Rh6AgAuZn4 (I4/mmm)

Rh6AgAuZn4 was built from Pd3AgZn2 (P4/mmm) by replacing 50% of the Ag by Au in an ordered pattern, then replacing Pd by Rh.

Method
We optimised the atoms and lattice with plane-wave r2SCAN in our DFT code, keeping the symmetry. We then ran the hybrid HSE06 (our DFT code) on the result. For comparison we relaxed it with PBEsol (our DFT code) and the machine-learned potential PET-OMat-S.

Computing times, on virtual CPUs of a shared Intel Xeon server
Method | k-points | One run
r2SCAN (our DFT code) | 8×8×8 | 3 min on 1 CPU
r2SCAN (VASP) | 8×8×8 | not given
PBEsol (our DFT code) | 8×8×8 | 1.8 min on 1 CPU
r2SCAN+rVV10 (our DFT code) | 8×8×8 | 2.2 min on 1 CPU
HSE06 (our DFT code) | 8×8×8 | 91 s on 16 CPUs
PET-OMat-S | n/a | 1.2 s on 1 CPU
One run is the wall time to compute the 12-atom cell from scratch, at fixed geometry with those k-points, plus any analysis of its bands, orbitals and charges, which differs between methods.

HSE06 tends to make a metal's bands too wide and its moments too large, so a GGA is often nearer to measurement. The density of states is a broadened average over interpolated bands, and can be 20% or more from the value at the Fermi level itself.

Structure
data_Rh6AgAuZn4
_symmetry_space_group_name_H-M 'I4/mmm'
_symmetry_Int_Tables_number 139
_cell_length_a 4.194
_cell_length_b 4.194
_cell_length_c 19.249
_cell_angle_alpha 90
_cell_angle_beta 90
_cell_angle_gamma 90
loop_
_atom_site_label
_atom_site_fract_x
_atom_site_fract_y
_atom_site_fract_z
Zn1 0 0 0.3282
Zn2 0 0 0.1718
Rh1 0 0.5 0.25
Rh2 0 0.5 0.0959
Au1 0 0 0.5
Ag1 0 0 0

Stability
At 0 K, PBEsol finds no imaginary vibration at the zone centre.

Properties
Property | r2SCAN | HSE06 | PBEsol | PET-OMat-S
Formation energy (eV/atom) | −0.173 | n/a | −0.126 | −0.136
Volume per atom (Å³) | 14.11 | n/a | 13.85 | 14.57
Bulk modulus (GPa) | n/a | n/a | 199 | 161
Density of states within 0.4 eV of E_F (states/eV per atom) | 1.01 | 0.56 | 1.11 | n/a
Shear modulus (GPa) | n/a | n/a | 66 | 56
Debye temperature from elasticity (K) | n/a | n/a | 330 | 306
Highest phonon at Γ (cm⁻¹) | n/a | n/a | 259 | 240

It has no band gap in r2SCAN, and the states at the Fermi level are mainly Rh d. It has none in HSE06 either.